Monoclinic Nb2Pt2S7Te from first principles

This crystal was derived from W2Re2S7Te (Pm; itself made from WS2 by substitution) by replacing W by Nb, then replacing Re by Pt.

Method
We optimised the atoms and lattice with plane-wave r2SCAN+D3(BJ) in our DFT code, keeping the symmetry. We then ran the hybrid HSE06+D3(BJ) (VASP) on the result. For comparison we relaxed it with rVV10 (our DFT code).

Computing times, on virtual CPUs of a shared AMD EPYC server
Method | k-points | One run
r2SCAN+D3(BJ) (our DFT code) | 5×9×2 | 1.8 min on 1 CPU
rVV10 (our DFT code) | 5×9×2 | 56 s on 1 CPU
r2SCAN (VASP) | 5×9×2 | not given
TASK (VASP) | 5×9×2 | not given
HSEsol (VASP) | 3×5×1 | not given
HSE06+D3(BJ) (VASP) | 3×5×1 | not given
HSE06+D3(BJ) (our DFT code) | 5×9×2 | 81 s on 4 CPUs
One run is the wall time to compute the 12-atom cell from scratch, at fixed geometry with those k-points, plus any analysis of its bands, orbitals and charges, which differs between methods.

An atom moved by 1.2 Å as the cell relaxed, so its bonds may not be those that it was built with. The cell's proportions changed by 40% as it relaxed. A machine-learned potential finds that this structure, once disturbed, distorts and gains at least 82 meV per atom. Spin-orbit coupling is left out of the properties listed below, though the crystal holds Pt and Te. The formation energy's elemental references include the S8 molecule.

Structure
The crystal is monoclinic (Pm). Its primitive cell in fractional coordinates:
a, b, c = 6.079, 3.47, 12.699 Å; α, β, γ = 90°, 108.38°, 90°
S 0.1605 0 0.5929
S 0.2621 0.5 0.1527
S 0.2482 0 0.8511
S 0.3087 0.5 0.4018
S 0.7134 0.5 0.6723
S 0.7507 0 0.0947
S 0.7864 0 0.3339
Te 0.7988 0.5 0.9108
Nb 0.9519 0.5 0.2403
Nb 0.5241 0 0.7487
Pt 0.3464 0 0.284
Pt 0.1488 0.5 0.7169

Stability
At 0 K, r2SCAN+D3(BJ) finds a vibration that is very soft or unstable.

Properties
Band gap (eV): r2SCAN+D3(BJ) gives 0.24, HSE06+D3(BJ) gives 0.50, rVV10 gives 0.22
Formation energy (eV/atom): r2SCAN+D3(BJ) gives −0.727, rVV10 gives −0.652
Volume per atom (Å³): r2SCAN+D3(BJ) gives 21.19, rVV10 gives 22.02
Highest phonon at Γ (cm⁻¹): rVV10 gives 375

The hybrid HSE06+D3(BJ) in our DFT code disagrees on the volume per atom, giving 19.41 Å³.